Relaxed structures: PtNi5Ga2

One point defect at a time was put into PtNi5Ga2: Ni vacancy (next to 4 Ga and 8 Ni); Ni vacancy (next to 4 Ga, 6 Ni and 2 Pt). The perfect cell has 32 atoms. Its lattice was held, and the atoms relaxed.

PtNi5Ga2 (I4/mmm), spin-polarized, relaxed in r2SCAN:
{"group": "I4/mmm", "cell": {"a": 5.106, "c": 7.282}, "sites": [["Ga", "4c", 0, 0.5, 0], ["Ni", "2a", 0, 0, 0], ["Ni", "8f", 0.25, 0.25, 0.25], ["Pt", "2b", 0, 0, 0.5]]}

A neutral Ni vacancy (next to 4 Ga and 8 Ni) in PtNi5Ga2 (I4/mmm), 32-atom cell, spin-polarized, relaxed in r2SCAN:
{"group": "I4/mmm", "cell": {"a": 7.221, "c": 14.564}, "sites": [["Ga", "8f", 0.25, 0.25, 0.25], ["Ga", "8h", 0.2466, 0.2466, 0], ["Ni", "2b", 0, 0, 0.5], ["Ni", "4d", 0, 0.5, 0.25], ["Ni", "16n", 0, 0.2492, 0.3751], ["Ni", "16n", 0, 0.2508, 0.1257], ["Pt", "4c", 0, 0.5, 0], ["Pt", "4e", 0, 0, 0.2493]]}

A neutral Ni vacancy (next to 4 Ga and 8 Ni) in PtNi5Ga2 (I4/mmm), 32-atom cell, spin-polarized, relaxed in PBEsol:
{"group": "I4/mmm", "cell": {"a": 7.209, "c": 14.453}, "sites": [["Ga", "8f", 0.25, 0.25, 0.25], ["Ga", "8h", 0.2464, 0.2464, 0], ["Ni", "2b", 0, 0, 0.5], ["Ni", "4d", 0, 0.5, 0.25], ["Ni", "16n", 0, 0.2491, 0.3753], ["Ni", "16n", 0, 0.2503, 0.1254], ["Pt", "4c", 0, 0.5, 0], ["Pt", "4e", 0, 0, 0.2495]]}

A neutral Ni vacancy (next to 4 Ga, 6 Ni and 2 Pt) in PtNi5Ga2 (I4/mmm), 32-atom cell, spin-polarized, relaxed in r2SCAN:
{"group": "C2/m", "cell": {"a": 16.256, "b": 7.221, "c": 7.221, "beta": 116.37}, "sites": [["Ga", "8j", 0.1218, 0.2525, 0.6226], ["Ga", "8j", 0.1259, 0.2503, 0.1267], ["Ni", "2a", 0, 0, 0], ["Ni", "2b", 0, 0.5, 0], ["Ni", "2c", 0, 0, 0.5], ["Ni", "4e", 0.25, 0.25, 0], ["Ni", "4f", 0.25, 0.25, 0.5], ["Ni", "4i", 0.1246, 0.5, 0.8764], ["Ni", "4i", 0.1255, 0, 0.375], ["Ni", "4i", 0.2485, 0.5, 0.7491], ["Ni", "4i", 0.2497, 0.5, 0.2526], ["Ni", "8j", 0.0005, 0.2493, 0.754], ["Pt", "4i", 0.122, 0.5, 0.3774], ["Pt", "4i", 0.126, 0, 0.8756]]}

A neutral Ni vacancy (next to 4 Ga, 6 Ni and 2 Pt) in PtNi5Ga2 (I4/mmm), 32-atom cell, spin-polarized, relaxed in PBEsol:
{"group": "C2/m", "cell": {"a": 16.151, "b": 7.209, "c": 7.209, "beta": 116.51}, "sites": [["Ga", "8j", 0.122, 0.2525, 0.6228], ["Ga", "8j", 0.1259, 0.2504, 0.1267], ["Ni", "2a", 0, 0, 0], ["Ni", "2b", 0, 0.5, 0], ["Ni", "2c", 0, 0, 0.5], ["Ni", "4e", 0.25, 0.25, 0], ["Ni", "4f", 0.25, 0.25, 0.5], ["Ni", "4i", 0.1242, 0.5, 0.8748], ["Ni", "4i", 0.1254, 0, 0.3755], ["Ni", "4i", 0.2485, 0.5, 0.7489], ["Ni", "4i", 0.2498, 0.5, 0.2527], ["Ni", "8j", 0.0005, 0.2488, 0.7534], ["Pt", "4i", 0.1216, 0.5, 0.3775], ["Pt", "4i", 0.126, 0, 0.8755]]}
